Relaxed structures: MnF2

In MnF2, every Mn atom was replaced by Mg, Co, Ni or Cd. Each began in the structure of MnF2, and the atoms and the lattice relaxed within its symmetry.

NiF2 (P42/mnm), spin-polarized, relaxed in PBE (CP2K):
{"group": "P4_2/mnm", "cell": {"a": 4.715, "c": 3.118}, "sites": [["F", "4f", 0.1961, 0.8039, 0.5], ["Ni", "2a", 0, 0, 0]]}

CdF2 (P42/mnm), relaxed in PBE (CP2K):
{"group": "P4_2/mnm", "cell": {"a": 5.214, "c": 3.599}, "sites": [["Cd", "2a", 0, 0, 0], ["F", "4f", 0.1923, 0.8077, 0.5]]}

MgF2 (P42/mnm), held on the lattice of MnF2, relaxed in PBEsol (GPAW):
{"group": "P4_2/mnm", "cell": {"a": 4.875, "c": 3.294}, "sites": [["F", "4f", 0.1921, 0.8078, 0.5], ["Mg", "2a", 0, 0, 0]]}

MgF2 (P42/mnm), held on the lattice of MnF2, relaxed in PBE (CP2K):
{"group": "P4_2/mnm", "cell": {"a": 4.926, "c": 3.338}, "sites": [["F", "4f", 0.1924, 0.8076, 0.5], ["Mg", "2a", 0, 0, 0]]}
